Relaxed structures: V2NbN3

One point defect at a time was put into V2NbN3: N vacancy (next to 3 Nb and 3 V); Nb vacancy; N interstitial. The perfect cell has 24 atoms. Its lattice was held, and the atoms relaxed.

A neutral N vacancy (next to 3 Nb and 3 V) in V2NbN3 (P-6m2), 24-atom cell, relaxed in PBE (Quantum ESPRESSO):
{"group": "P3m1", "cell": {"a": 5.653, "c": 8.182}, "sites": [["N", "1a", 0, 0, 0.0076], ["N", "1a", 0, 0, 0.6818], ["N", "3d", 0.0006, 0.5003, 0.3198], ["N", "3d", 0.0007, 0.5003, 0.6802], ["N", "3d", 0.0008, 0.5004, 0.9986], ["Nb", "1c", "2/3", "1/3", 0.4986], ["Nb", "3d", 0.1663, 0.3327, 0.5017], ["V", "1c", "2/3", "1/3", 0.1602], ["V", "1c", "2/3", "1/3", 0.8389], ["V", "3d", 0.1661, 0.3323, 0.8399], ["V", "3d", 0.1698, 0.3396, 0.1571]]}

A neutral Nb vacancy in V2NbN3 (P-6m2), 24-atom cell, spin-polarized, relaxed in PBE (Quantum ESPRESSO):
{"group": "P-6m2", "cell": {"a": 5.653, "c": 8.182}, "sites": [["N", "1c", "1/3", "2/3", 0], ["N", "2h", "1/3", "2/3", 0.3245], ["N", "3j", 0.3318, 0.1659, 0], ["N", "6n", 0.3457, 0.1728, 0.3168], ["Nb", "3k", 0.5048, 0.0097, 0.5], ["V", "2g", 0, 0, 0.1726], ["V", "6n", 0.5019, 0.0037, 0.1607]]}

A neutral N interstitial in V2NbN3 (P-6m2), 24-atom cell, relaxed in PBE (Quantum ESPRESSO):
{"group": "Amm2", "cell": {"a": 8.182, "b": 5.653, "c": 9.791}, "sites": [["N", "2a", 0, 0, 0.1837], ["N", "4c", 0.3185, 0, 0.6824], ["N", "4c", 0.3225, 0, 0.1802], ["N", "4d", 0, 0.1135, 0.6661], ["N", "4d", 0, 0.2487, 0.4252], ["N", "8f", 0.3219, 0.2495, 0.432], ["Nb", "2b", 0.5, 0, 0.0139], ["Nb", "2b", 0.5, 0, 0.5161], ["Nb", "4e", 0.5, 0.2489, 0.7646], ["V", "4c", 0.1594, 0, 0.5129], ["V", "4c", 0.1601, 0, 0.0118], ["V", "8f", 0.1664, 0.2327, 0.2679]]}
